Trigonal Fe6GaSi from first principles

This crystal was modelled from Fe6AlSi (R-3m; itself made from Fe3Si by substitution) by replacing Al by Ga.

How was it computed?
Structure relaxed by r2SCAN in the program VASP. Relaxed separately: PBEsol (VASP) and the machine-learned potential PET-OMat-S.

Computing times, on virtual CPUs of a shared Intel Xeon server
Method | k-points | One run
r2SCAN (VASP) | 12×12×12 | 5.4 min on 16 CPUs
PBEsol (VASP) | 12×12×12 | 2.9 min on 8 CPUs
PET-OMat-S | n/a | under 1 s on 1 CPU
One run is the wall time to compute the 8-atom cell from scratch, at fixed geometry with those k-points, plus any analysis of its bands, orbitals and charges, which differs between methods.

r2SCAN tends to overstate a metal's moments. The density of states is a broadened average over interpolated bands, and can be 20% or more from the value at the Fermi level itself. The spins were started parallel, and another order may lie lower.

What does the calculation predict?
Property | r2SCAN | PBEsol | PET-OMat-S
Formation energy (eV/atom) | −0.133 | −0.256 | −0.193
Spin moment per atom (μB) | 1.78 | 1.34 | n/a
Volume per atom (Å³) | 11.63 | 10.96 | 11.36
Bulk modulus (GPa) | n/a | n/a | 164
Density of states at E_F (states/eV per atom) | 0.78 | 0.84 | n/a

It has no band gap in r2SCAN, and the states at the Fermi level are mainly Fe d.

What is known of its stability?
At 0 K, PET-OMat-S finds no imaginary vibration in a supercell of 64 atoms.

Where are the atoms?
data_Fe6GaSi
_symmetry_space_group_name_H-M 'R-3m'
_symmetry_Int_Tables_number 166
_cell_length_a 4.055
_cell_length_b 4.055
_cell_length_c 19.606
_cell_angle_alpha 90
_cell_angle_beta 90
_cell_angle_gamma 120
loop_
_atom_site_label
_atom_site_fract_x
_atom_site_fract_y
_atom_site_fract_z
Ga1 0 0 0
Si1 0 0 0.5
Fe1 0 0 0.1267
Fe2 0 0 0.3779
Fe3 0 0 0.2501